Relaxed structures: MoWO6

One point defect at a time was put into MoWO6: Mo vacancy; W-on-Mo antisite; Mo-on-W antisite. The perfect cell has 32 atoms. Its lattice was held, and the atoms relaxed.

A neutral W-on-Mo antisite in MoWO6 (P4mm), 32-atom cell, relaxed in r2SCAN (VASP):
{"group": "I4mm", "cell": {"a": 10.592, "c": 8.026}, "sites": [["Mo", "2a", 0, 0, 0.7113], ["Mo", "4b", 0, 0.5, 0.211], ["O", "2a", 0, 0, 0.4974], ["O", "2a", 0, 0, 0.9962], ["O", "4b", 0, 0.5, 0.4984], ["O", "8c", 0.1246, 0.1246, 0.7482], ["O", "8c", 0.125, 0.125, 0.2517], ["O", "8c", 0.249, 0.249, 0.0044], ["O", "16e", 0.1245, 0.3753, 0.7501], ["W", "2a", 0, 0, 0.2129], ["W", "8c", 0.2497, 0.2497, 0.7862]]}
